Tetragonal Os4Al from first principles

Os4Al was built from Fe4Al (I4/m) by replacing Fe by Os.

Method
PBEsol: plane-wave DFT (VASP), gave the structure
PET-OMat-S: machine-learned potential, relaxed for itself

Computing times, on virtual CPUs of a shared Intel Xeon server
Method | k-points | One run
PBEsol (VASP) | 11×11×11 | not given
r2SCAN-L (VASP) | 11×11×11 | not given
r2SCAN (GPAW) | 11×11×11 | 4.6 min on 8 CPUs
PET-OMat-S | n/a | under 1 s on 1 CPU
One run is the wall time to compute the 5-atom cell from scratch, at fixed geometry with those k-points, plus any analysis of its bands, orbitals and charges, which differs between methods.

The density of states is a broadened average over interpolated bands, and can be 20% or more from the value at the Fermi level itself.

Structure
data_Os4Al
_symmetry_space_group_name_H-M 'I4/m'
_symmetry_Int_Tables_number 87
_cell_length_a 6.047
_cell_length_b 6.047
_cell_length_c 3.819
_cell_angle_alpha 90
_cell_angle_beta 90
_cell_angle_gamma 90
loop_
_atom_site_label
_atom_site_fract_x
_atom_site_fract_y
_atom_site_fract_z
Al1 0 0 0
Os1 0.1953 0.3986 0

Properties
Property | Method and value
Formation energy (eV/atom) | PBEsol gives 0.077, PET-OMat-S gives 0.049
Volume per atom (Å³) | PBEsol gives 13.96, PET-OMat-S gives 14.37
Bulk modulus (GPa) | PET-OMat-S gives 285
Density of states at E_F (states/eV per atom) | PBEsol gives 0.92

It has no band gap in PBEsol, and the states at the Fermi level are mainly Os d.

Stability
At 0 K, PET-OMat-S finds no imaginary vibration in a supercell of 40 atoms. In PBEsol it is unstable against its elements.